Relaxed structures: In16O23N

A second N atom was put on O sites at different distances from the first, in N-doped In2O3. All runs used one cell of 40 atoms, in which the atoms and the lattice relaxed.

In16O23N (P1), spin-polarized, relaxed in r2SCAN:
40
Lattice="0.0042 5.5145 5.6091 0.0039 -5.5231 5.6176 8.0094 0.0002 0.0057" pbc="T T T"
O 7.998 0.287 1.448
O 1.212 -2.146 2.211
O 2.818 0.582 2.21
In 4.894 1.364 2.626
In 7.094 -1.358 2.661
In 3.094 -1.419 2.971
In 1 1.354 3.001
O 5.205 -0.643 3.394
N 6.699 2.182 3.45
O 4.006 -3.008 4.207
O 0.037 -0.236 4.199
O 3.99 2.526 4.211
O 1.217 -3.365 5.022
O 2.803 -0.605 5.021
O 1.231 2.144 5.042
O 2.788 4.906 5.027
In 4.927 4.12 5.449
In 7.093 -4.146 5.462
In 4.922 -1.404 5.453
In 7.095 1.349 5.468
In 3.088 -4.134 5.76
In 0.935 -1.374 5.775
In 3.104 1.388 5.789
In 0.912 4.152 5.771
O 5.21 -4.92 6.179
O 6.815 -2.14 6.168
O 5.216 0.588 6.219
O 6.816 3.379 6.213
O 3.983 -2.532 7.002
O 0.01 0.222 7.018
O 4.023 2.983 7.013
O 1.222 -2.175 7.841
O 2.794 0.603 7.839
In 7.1 -1.366 8.254
In 4.94 1.387 8.263
In 3.1 -1.393 8.58
In 0.921 1.366 8.58
O 5.211 -0.607 9.009
O 6.817 2.147 9
O 8.013 -0.23 9.839

In16O23N (P1), spin-polarized, relaxed in LDA:
40
Lattice="0.0117 5.4742 5.556 0.0036 -5.4789 5.5606 7.9038 0.0058 0.0109" pbc="T T T"
O 7.889 0.273 1.426
O 1.19 -2.128 2.189
O 2.773 0.599 2.203
In 6.999 -1.347 2.645
In 4.861 1.36 2.604
In 3.044 -1.392 2.942
In 0.951 1.362 2.959
O 5.129 -0.635 3.362
N 6.658 2.152 3.41
O 3.946 -2.974 4.171
O 0.038 -0.236 4.159
O 3.968 2.515 4.176
O 1.193 -3.342 4.974
O 2.775 -0.601 4.979
O 1.224 2.128 4.99
O 2.767 4.867 4.982
In 6.994 -4.105 5.409
In 4.861 -1.388 5.404
In 6.994 1.35 5.415
In 4.877 4.097 5.406
In 3.04 -4.099 5.712
In 0.927 -1.361 5.718
In 3.069 1.378 5.729
In 0.912 4.116 5.711
O 5.134 -4.873 6.119
O 6.731 -2.114 6.112
O 5.144 0.589 6.164
O 6.738 3.361 6.162
O 3.942 -2.514 6.941
O 3.973 2.965 6.95
O 7.909 0.227 6.959
O 1.213 -2.14 7.758
O 2.768 0.605 7.764
In 7.003 -1.357 8.187
In 4.878 1.385 8.189
In 3.067 -1.377 8.496
In 0.918 1.358 8.492
O 5.143 -0.593 8.928
O 6.735 2.135 8.918
O 7.915 -0.216 9.746

In8O11N (P1), close pair, spin-polarized, relaxed in r2SCAN:
40
Lattice="0.0071 5.5314 5.6509 -0.0165 -5.5148 5.6346 7.995 0.0171 -0.0067" pbc="T T T"
O 0.016 0.282 1.379
O 1.215 -2.152 2.218
O 2.811 0.6 2.211
In 7.062 -1.351 2.628
In 4.884 1.374 2.638
In 3.08 -1.407 2.981
In 0.979 1.373 2.989
O 5.17 -0.63 3.41
N 6.702 2.161 3.485
O 3.991 -2.992 4.221
N 0.035 -0.227 4.173
O 3.992 2.543 4.23
O 1.197 -3.349 5.037
O 2.76 -0.582 5.036
O 2.806 4.944 5.045
O 1.238 2.207 5.086
In 7.054 -4.128 5.45
In 4.901 -1.376 5.476
In 7.103 1.418 5.533
In 4.903 4.15 5.483
In 3.069 -4.109 5.779
In 0.898 -1.371 5.824
In 3.087 1.413 5.815
In 0.936 4.195 5.815
O 5.181 -4.902 6.203
O 6.773 -2.134 6.229
O 5.197 0.615 6.247
O 6.791 3.417 6.246
O 3.955 -2.503 7.028
O 7.988 0.26 7.07
O 4.008 3.01 7.052
O 1.197 -2.157 7.875
O 2.782 0.62 7.874
In 7.071 -1.339 8.303
In 4.909 1.409 8.302
In 3.081 -1.374 8.619
In 0.916 1.387 8.638
O 6.785 2.168 9.035
O 5.193 -0.588 9.053
O 0 -0.217 9.868

In8O11N (P1), close pair, spin-polarized, relaxed in LDA:
40
Lattice="0.0176 5.4853 5.5939 -0.018 -5.4507 5.5599 7.9142 0.0257 -0.0003" pbc="T T T"
O 0.028 0.241 1.35
O 1.188 -2.116 2.209
O 2.774 0.625 2.204
In 6.978 -1.315 2.61
In 4.873 1.379 2.622
In 3.036 -1.371 2.946
In 0.939 1.379 2.942
O 5.088 -0.618 3.361
N 6.726 2.108 3.401
N 7.886 -0.156 4.147
O 3.944 -2.949 4.176
O 3.976 2.53 4.19
O 1.175 -3.307 4.98
O 2.751 -0.574 4.989
O 1.234 2.184 5.031
O 2.795 4.902 4.999
In 6.983 -4.074 5.39
In 4.858 -1.347 5.41
In 4.869 4.121 5.433
In 7.01 1.417 5.461
In 3.031 -4.057 5.719
In 0.902 -1.331 5.739
In 3.061 1.408 5.748
In 0.944 4.147 5.751
O 5.129 -4.838 6.13
O 6.72 -2.088 6.154
O 5.136 0.626 6.184
O 6.731 3.388 6.188
O 3.937 -2.47 6.952
O 7.904 0.279 6.993
O 3.963 2.995 6.98
O 1.201 -2.102 7.762
O 2.763 0.633 7.789
In 7.008 -1.311 8.217
In 4.867 1.418 8.216
In 3.059 -1.344 8.518
In 0.918 1.389 8.538
O 5.15 -0.567 8.95
O 6.725 2.171 8.944
O 0.013 -0.199 9.748

In8O11N (P1), middle pair, spin-polarized, relaxed in r2SCAN:
40
Lattice="-0.0066 5.5221 5.633 -0.0092 -5.5448 5.6554 7.9847 0.0018 -0.0113" pbc="T T T"
O 7.945 0.3 1.482
O 1.201 -2.149 2.224
O 2.802 0.581 2.207
In 4.864 1.373 2.631
In 7.046 -1.347 2.667
In 3.084 -1.42 2.982
In 0.993 1.356 3.028
O 5.168 -0.632 3.415
N 6.687 2.164 3.44
O 3.987 -3.018 4.226
O 0.027 -0.253 4.228
O 3.963 2.542 4.223
O 1.215 -3.368 5.033
O 2.794 -0.606 5.036
O 1.221 2.124 5.074
In 7.073 -4.155 5.5
In 4.892 -1.415 5.474
In 7.052 1.336 5.468
In 4.899 4.126 5.467
In 3.066 -4.147 5.787
In 0.936 -1.379 5.791
In 3.093 1.385 5.814
In 0.881 4.119 5.828
O 5.168 -4.94 6.212
O 6.785 -2.155 6.186
O 5.182 0.579 6.251
O 6.757 3.352 6.254
O 3.97 -2.537 7.039
O 0.003 0.214 7.028
O 3.985 2.99 7.037
O 1.228 -2.212 7.846
O 2.773 0.599 7.88
In 7.095 -1.413 8.247
In 4.912 1.384 8.299
In 3.073 -1.401 8.617
In 0.872 1.382 8.599
O 6.767 2.175 9.033
O 5.221 -0.611 9.068
N 7.958 -0.267 9.897
O 2.73 -0.618 10.674

In8O11N (P1), middle pair, spin-polarized, relaxed in LDA:
40
Lattice="-0.0046 5.4717 5.5691 -0.0061 -5.4901 5.5872 7.8976 0.0011 -0.0077" pbc="T T T"
O 7.866 0.267 1.432
O 1.183 -2.135 2.198
O 2.761 0.602 2.203
In 6.971 -1.343 2.641
In 4.849 1.376 2.615
In 3.039 -1.388 2.947
In 0.937 1.367 2.974
O 5.112 -0.621 3.376
N 6.692 2.119 3.377
O 3.936 -2.981 4.182
O 0.03 -0.261 4.18
O 3.936 2.526 4.18
O 1.191 -3.349 4.984
O 2.77 -0.608 4.985
O 1.207 2.101 5.02
O 2.728 4.876 4.969
In 6.974 -4.123 5.423
In 4.845 -1.398 5.412
In 6.967 1.332 5.396
In 4.858 4.088 5.412
In 3.03 -4.105 5.737
In 0.927 -1.368 5.727
In 3.058 1.371 5.739
In 0.88 4.081 5.748
O 6.715 -2.138 6.125
O 5.104 -4.89 6.151
O 5.123 0.581 6.177
O 6.688 3.32 6.195
O 7.883 0.213 6.944
O 3.945 -2.515 6.965
O 3.939 2.967 6.961
O 1.228 -2.162 7.742
O 2.754 0.6 7.781
In 7.004 -1.401 8.169
In 4.855 1.381 8.204
In 3.045 -1.381 8.516
In 0.883 1.357 8.505
O 6.695 2.148 8.937
O 5.149 -0.597 8.963
N 7.88 -0.252 9.774

In8O11N (P1), far pair, spin-polarized, relaxed in r2SCAN:
40
Lattice="-0.0078 5.533 5.644 -0.0064 -5.5401 5.651 7.9754 -0.001 -0.0102" pbc="T T T"
O 7.963 0.292 1.438
O 1.205 -2.141 2.225
O 2.813 0.57 2.205
In 4.866 1.365 2.629
In 7.051 -1.354 2.65
In 3.086 -1.427 2.982
In 1.007 1.344 3.006
O 6.756 -3.35 3.432
O 5.171 -0.642 3.413
N 6.655 2.197 3.464
O 3.968 -3.027 4.218
O 0.037 -0.233 4.19
O 3.981 2.527 4.231
O 2.788 -0.607 5.044
O 1.238 2.179 5.039
O 2.772 4.925 5.041
O 1.199 -3.371 5.052
In 7.038 -4.168 5.494
In 4.891 -1.412 5.479
In 7.08 1.388 5.458
In 4.888 4.132 5.47
In 3.069 -4.149 5.787
In 0.896 -1.388 5.789
In 3.081 1.389 5.813
In 0.906 4.172 5.818
O 5.166 -4.946 6.214
O 6.76 -2.169 6.204
O 6.771 3.405 6.242
O 5.217 0.578 6.269
O 3.951 -2.544 7.034
O 3.991 2.979 7.047
N -0.001 0.242 7.058
O 1.209 -2.211 7.883
O 2.725 0.59 7.856
In 7.08 -1.384 8.314
In 4.904 1.39 8.307
In 3.068 -1.403 8.621
In 0.871 1.404 8.665
O 5.164 -0.606 9.052
O 7.948 -0.229 9.919

In8O11N (P1), far pair, spin-polarized, relaxed in LDA:
40
Lattice="0.0019 5.4843 5.5815 -0.0082 -5.4844 5.5816 7.8822 0.0073 -0.0046" pbc="T T T"
O 7.876 0.259 1.398
O 1.183 -2.12 2.207
O 2.761 0.609 2.205
In 6.964 -1.343 2.625
In 4.852 1.379 2.616
In 3.036 -1.384 2.945
In 0.929 1.364 2.952
O 6.674 -3.318 3.394
O 5.108 -0.623 3.372
N 6.675 2.154 3.401
O 3.915 -2.981 4.177
O 0.032 -0.236 4.151
O 3.949 2.518 4.191
O 1.173 -3.341 4.992
O 2.767 -0.601 4.99
O 1.225 2.151 4.993
O 2.753 4.883 4.992
In 6.95 -4.123 5.424
In 4.837 -1.392 5.414
In 6.99 1.377 5.4
In 4.846 4.101 5.42
In 3.025 -4.102 5.735
In 0.903 -1.364 5.728
In 3.047 1.379 5.742
In 0.909 4.126 5.748
O 5.099 -4.887 6.15
O 6.685 -2.141 6.135
O 5.141 0.588 6.191
O 6.702 3.371 6.178
O 3.92 -2.512 6.964
N 7.874 0.235 6.974
O 3.944 2.965 6.974
O 1.2 -2.148 7.775
O 2.732 0.6 7.776
In 6.981 -1.361 8.213
In 4.848 1.391 8.219
In 3.039 -1.38 8.526
In 0.88 1.383 8.546
O 5.108 -0.591 8.957
O 7.865 -0.218 9.795
